Relaxed structures: InAlN2

Biaxial strain was applied to InAlN2 in the (10-10) plane. Positive strain is tensile. Indices refer to the conventional cell of the ordered crystal (P3m1). The atoms and the rest of the lattice relaxed, so that the only stress is the imposed one.

InAlN2 (P3m1), -2% biaxial strain in the (10-10) plane, relaxed in PBEsol (VASP):
{"group": "Cm", "cell": {"a": 5.822, "b": 3.241, "c": 5.34, "beta": 90.07}, "sites": [["Al", "2a", 0.4996, 0.5, 0.0032], ["In", "2a", 0.1689, 0.5, 0.5043], ["N", "2a", 0.1691, 0.5, 0.907], ["N", "2a", 0.4957, 0.5, 0.3491]]}

InAlN2 (P3m1), -1% biaxial strain in the (10-10) plane, relaxed in PBEsol (VASP):
{"group": "Cm", "cell": {"a": 5.774, "b": 3.274, "c": 5.394, "beta": 90.02}, "sites": [["Al", "2a", 0.4998, 0.5, 0.0041], ["In", "2a", 0.1678, 0.5, 0.5051], ["N", "2a", 0.1679, 0.5, 0.9061], ["N", "2a", 0.4978, 0.5, 0.3483]]}

InAlN2 (P3m1), +1% biaxial strain in the (10-10) plane, relaxed in PBEsol (VASP):
{"group": "Cm", "cell": {"a": 5.684, "b": 3.34, "c": 5.503, "beta": 90.01}, "sites": [["Al", "2a", 0.4999, 0.5, 0.0059], ["In", "2a", 0.3344, 0, 0.5063], ["N", "2a", 0.3346, 0, 0.9045], ["N", "2a", 0.4978, 0.5, 0.3469]]}

InAlN2 (P3m1), +2% biaxial strain in the (10-10) plane, relaxed in PBEsol (VASP):
{"group": "Cm", "cell": {"a": 5.642, "b": 3.373, "c": 5.558, "beta": 90.01}, "sites": [["Al", "2a", 0.0002, 0, 0.9933], ["In", "2a", 0.1646, 0.5, 0.4933], ["N", "2a", 0.0043, 0, 0.6537], ["N", "2a", 0.1642, 0.5, 0.096]]}

InAlN2 (P3m1), +2% biaxial strain in the (10-10) plane, other dimensions held, relaxed in PBEsol (VASP):
{"group": "Cm", "cell": {"a": 5.728, "b": 3.373, "c": 5.558, "beta": 90.0}, "sites": [["Al", "2a", 0.5, 0.5, 0.9935], ["In", "2a", 0.3344, 0, 0.4945], ["N", "2a", 0.3346, 0, 0.0956], ["N", "2a", 0.4976, 0.5, 0.6528]]}
